Magnetic moments of V2BiO6 (P42/mnm)

The starting structure is that of SbCrVO6 (P42nm), with Sb replaced by Bi, and Cr replaced by V.

VASP relaxed the atoms and the lattice in PBE+U, with PBE PAW potentials (O, V_pv, Bi), a 520 eV cutoff, Gaussian smearing of 0.05 eV, U = 3.25 eV on V d and 5×5×3 k-points along the computed cell's own vectors. r2SCAN was run once at that geometry, with no U, from the same starting spins. The spins are collinear and spin–orbit coupling is left out, so no moment has an orbital part. An atom's moment is the part within a sphere round it, so the atoms' moments needn't add up to the cell's. In a test, such moments on V to Ni lay typically 0.2 to 0.4 μB from measured ordered moments. In a test, a search of spin orders like the one below ended with antiparallel spins for three in four known antiferromagnets, and with parallel ones for seven in eight ferromagnets.

Computing times, on virtual CPUs of a shared Intel Xeon server
Method | k-points | Work | Runs | Total CPU time
PBE+U (VASP) | 5×5×3 | 1 cell of 18 atoms, relaxed | 5 | 46 min
r2SCAN (VASP) | 5×5×3 | 1 cell of 18 atoms, fixed geometry | 1 | 15 min
A total includes any relaxation, mostly from another method's geometry, and further runs for band edges, spin states, other properties or references, whose cells and meshes can differ.

A machine-learned potential finds that the relaxed structure, once disturbed, distorts and gains about 39 meV per atom or more. In a metal, r2SCAN tends to overstate moments. The PBE+U formation energy is against the pure elements, each relaxed by the same method but with no U on V. It includes the fitted corrections of Wang et al. (2021) that the Materials Project uses: −0.687 eV for each O and −1.700 eV for each V. In a test on known compounds, such values lay typically 0.05 eV per atom from measured enthalpies, and over 0.18 in one case of ten. It doesn't show whether the crystal is stable against other compounds.

Property | Method and value
Net spin moment of the 18-atom cell | PBE+U gives 2.05 μB, r2SCAN gives 1.99 μB
Formation energy | PBE+U gives −2.108 eV/atom
Volume | PBE+U gives 11.99 Å³ per atom

In PBE+U the state given has parallel spins, and no gap or one of under 0.1 eV. Its spins started with sizes of 3 μB on V. The crystal was first relaxed from a start with parallel spins, and two other patterns of signs were then tried at that geometry. The first state is the one given. The nearest other had antiparallel spins that cancel, and lay 44 meV per atom of V above it. An order that wasn't tried may lie lower. The relaxation kept the symmetry of the atoms and their starting spins. Any distortions of under 0.02 Å were then averaged out. The crystal started in the space group P42nm and ended in P42/mnm.

The crystal is tetragonal (P42/mnm). Its 18-atom cell in POSCAR format:
V2BiO6
1.0
4.7525 0 0
0 4.7525 0
0 0 9.5548
O V Bi
12 4 2
Direct
0.2835 0.7165 0.8532
0.7165 0.2835 0.8532
0.7835 0.7835 0.3532
0.2165 0.2165 0.3532
0.2835 0.7165 0.4801
0.7165 0.2835 0.4801
0.7835 0.7835 0.9801
0.2165 0.2165 0.9801
0.3286 0.6714 0.1667
0.6714 0.3286 0.1667
0.8286 0.8286 0.6667
0.1714 0.1714 0.6667
0 0 0.5019
0.5 0.5 0.0019
0.5 0.5 0.3314
0 0 0.8314
0 0 0.1667
0.5 0.5 0.6667

Spin moments in μB, in the same order of atoms:
PBE+U: −0.13 −0.13 −0.13 −0.13 −0.13 −0.13 −0.13 −0.13 −0.12 −0.12 −0.12 −0.12 0.93 0.93 0.93 0.93 −0.07 −0.07
r2SCAN: −0.10 −0.10 −0.10 −0.10 −0.10 −0.10 −0.10 −0.10 −0.08 −0.08 −0.08 −0.08 0.78 0.78 0.78 0.78 −0.03 −0.03